Relaxed structures: K2AuBr4

One point defect at a time was put into K2AuBr4: Br vacancy; Au vacancy. The perfect cell has 28 atoms. Its lattice was held, and the atoms relaxed.

K2AuBr4 (P4/mmm), relaxed in r2SCAN+D3(BJ):
{"group": "P4/mmm", "cell": {"a": 7.414, "c": 4.195}, "sites": [["Au", "1a", 0, 0, 0], ["Br", "4j", 0.2455, 0.2455, 0], ["K", "2e", 0, 0.5, 0.5]]}

A neutral Br vacancy in K2AuBr4 (P4/mmm), 28-atom cell, relaxed in r2SCAN:
{"group": "Imm2", "cell": {"a": 10.594, "b": 17.088, "c": 10.594}, "sites": [["Au", "2a", 0, 0, 0.9861], ["Au", "2b", 0, 0.5, 0.011], ["Au", "4d", 0, 0.248, 0.9968], ["Br", "2a", 0, 0, 0.2793], ["Br", "2b", 0, 0.5, 0.2545], ["Br", "2b", 0, 0.5, 0.7649], ["Br", "4c", 0.2285, 0, 0.98], ["Br", "4c", 0.2423, 0.5, 0.0109], ["Br", "4d", 0, 0.2465, 0.7537], ["Br", "4d", 0, 0.2493, 0.2406], ["Br", "8e", 0.2435, 0.2494, 0.998], ["K", "8e", 0.2403, 0.1206, 0.2503], ["K", "8e", 0.2432, 0.3704, 0.248]]}

A neutral Br vacancy in K2AuBr4 (P4/mmm), 28-atom cell, relaxed in PBEsol:
{"group": "Imm2", "cell": {"a": 10.42, "b": 17.118, "c": 10.42}, "sites": [["Au", "2a", 0, 0, 0.9926], ["Au", "2b", 0, 0.5, 0.011], ["Au", "4d", 0, 0.2481, 0.9966], ["Br", "2a", 0, 0, 0.2799], ["Br", "2b", 0, 0.5, 0.2559], ["Br", "2b", 0, 0.5, 0.7637], ["Br", "4c", 0.2309, 0, 0.9804], ["Br", "4c", 0.2447, 0.5, 0.01], ["Br", "4d", 0, 0.2473, 0.7515], ["Br", "4d", 0, 0.2492, 0.2424], ["Br", "8e", 0.2454, 0.2493, 0.9978], ["K", "8e", 0.2406, 0.1208, 0.2497], ["K", "8e", 0.2438, 0.3705, 0.2475]]}

A neutral Br vacancy in K2AuBr4 (P4/mmm), 28-atom cell, relaxed in r2SCAN+D3(BJ):
{"group": "Imm2", "cell": {"a": 10.485, "b": 16.779, "c": 10.485}, "sites": [["Au", "2a", 0, 0, 0.9874], ["Au", "2b", 0, 0.5, 0.0108], ["Au", "4d", 0, 0.2484, 0.9969], ["Br", "2a", 0, 0, 0.2805], ["Br", "2b", 0, 0.5, 0.2562], ["Br", "2b", 0, 0.5, 0.7622], ["Br", "4c", 0.2308, 0, 0.982], ["Br", "4c", 0.2448, 0.5, 0.0102], ["Br", "4d", 0, 0.247, 0.7513], ["Br", "4d", 0, 0.2498, 0.2428], ["Br", "8e", 0.2458, 0.2496, 0.9978], ["K", "8e", 0.2416, 0.121, 0.2496], ["K", "8e", 0.2451, 0.371, 0.2479]]}

A neutral Au vacancy in K2AuBr4 (P4/mmm), 28-atom cell, relaxed in r2SCAN:
{"group": "I4/mmm", "cell": {"a": 10.594, "c": 17.088}, "sites": [["Au", "2b", 0, 0, 0.5], ["Au", "4e", 0, 0, 0.2617], ["Br", "8i", 0, 0.281, 0], ["Br", "8j", 0, 0.2325, 0.5], ["Br", "16n", 0, 0.2372, 0.2597], ["K", "16m", 0.2327, 0.2327, 0.1167]]}

A neutral Au vacancy in K2AuBr4 (P4/mmm), 28-atom cell, relaxed in PBEsol:
{"group": "I4/mmm", "cell": {"a": 10.42, "c": 17.118}, "sites": [["Au", "2b", 0, 0, 0.5], ["Au", "4e", 0, 0, 0.2613], ["Br", "8i", 0, 0.2826, 0], ["Br", "8j", 0, 0.2355, 0.5], ["Br", "16n", 0, 0.2394, 0.2592], ["K", "16m", 0.2328, 0.2328, 0.1162]]}

A neutral Au vacancy in K2AuBr4 (P4/mmm), 28-atom cell, relaxed in r2SCAN+D3(BJ):
{"group": "I4/mmm", "cell": {"a": 10.485, "c": 16.779}, "sites": [["Au", "2b", 0, 0, 0.5], ["Au", "4e", 0, 0, 0.2622], ["Br", "8i", 0, 0.2817, 0], ["Br", "8j", 0, 0.2347, 0.5], ["Br", "16n", 0, 0.2389, 0.26], ["K", "16m", 0.2333, 0.2333, 0.1166]]}
